Relaxed structures: WMo2

Superlattices of WMo2 and TaMo2 were built with (001) interfaces. Each has n planes of W and then n of Ta, and n was varied. Indices refer to the conventional cell of the ordered crystal (Fmmm). On the cubic axes of the simpler crystal in which Mo and W aren't told apart, (001) is of the type {110}. Each stands free: its atoms and lattice relaxed, so the two kinds of layer share one in-plane lattice. The two pure crystals are given unstrained, in the same structure.

TaWMo4 (Cmmm), 1 + 1 superlattice, relaxed in PBEsol (VASP):
{"group": "Cmmm", "cell": {"a": 3.158, "b": 4.489, "c": 13.335}, "sites": [["Mo", "4k", 0, 0, 0.171], ["Mo", "4l", 0, 0.5, 0.3346], ["Ta", "2b", 0, 0.5, 0], ["W", "2d", 0, 0, 0.5]]}

TaWMo4 (Cmme), 2 + 2 superlattice, relaxed in PBEsol (VASP):
{"group": "Cmme", "cell": {"a": 3.156, "b": 4.481, "c": 26.708}, "sites": [["Mo", "4g", 0, 0.25, 0.2932], ["Mo", "4g", 0, 0.25, 0.4589], ["Mo", "4g", 0, 0.25, 0.7886], ["Mo", "4g", 0, 0.25, 0.9594], ["Ta", "4g", 0, 0.25, 0.1261], ["W", "4g", 0, 0.25, 0.6241]]}

TaMo2 (Fmmm), relaxed in r2SCAN (our DFT code):
{"group": "Fmmm", "cell": {"a": 3.193, "b": 4.583, "c": 13.401}, "sites": [["Mo", "8i", 0, 0, 0.1693], ["Ta", "4b", 0, 0, 0.5]]}
